Relaxed structures: ZnSnSb2

In ZnSnSb2, one Sn atom in 8 was replaced by Ga or In. All runs used one cell of 32 atoms, in which the atoms and the lattice relaxed.

Ga substituting for Sn in ZnSnSb2 (I-42d), 1 in 8, relaxed in PBEsol (VASP):
{"group": "I-4", "cell": {"a": 8.817, "c": 25.164}, "sites": [["Ga", "2b", 0, 0, 0.5], ["Sb", "8g", 0.0137, 0.2511, 0.4415], ["Sb", "8g", 0.0143, 0.7635, 0.1865], ["Sb", "8g", 0.0144, 0.2661, 0.9376], ["Sb", "8g", 0.0148, 0.7648, 0.6871], ["Sn", "2a", 0, 0, 0], ["Sn", "2c", 0, 0.5, 0.25], ["Sn", "2d", 0, 0.5, 0.75], ["Sn", "8g", 0.2459, 0.7506, 0.3764], ["Zn", "4e", 0, 0, 0.2494], ["Zn", "4f", 0, 0.5, 0.0022], ["Zn", "8g", 0.2446, 0.2504, 0.3767]]}

In substituting for Sn in ZnSnSb2 (I-42d), 1 in 8, relaxed in PBEsol (VASP):
{"group": "I-4", "cell": {"a": 8.851, "c": 25.281}, "sites": [["In", "2b", 0, 0, 0.5], ["Sb", "8g", 0.0136, 0.7666, 0.1885], ["Sb", "8g", 0.0143, 0.7626, 0.6863], ["Sb", "8g", 0.0143, 0.265, 0.9377], ["Sb", "8g", 0.0145, 0.262, 0.4378], ["Sn", "2a", 0, 0, 0], ["Sn", "2c", 0, 0.5, 0.25], ["Sn", "2d", 0, 0.5, 0.75], ["Sn", "8g", 0.2478, 0.2515, 0.1244], ["Zn", "4e", 0, 0, 0.2521], ["Zn", "4f", 0, 0.5, 0.0014], ["Zn", "8g", 0.2463, 0.7487, 0.1247]]}
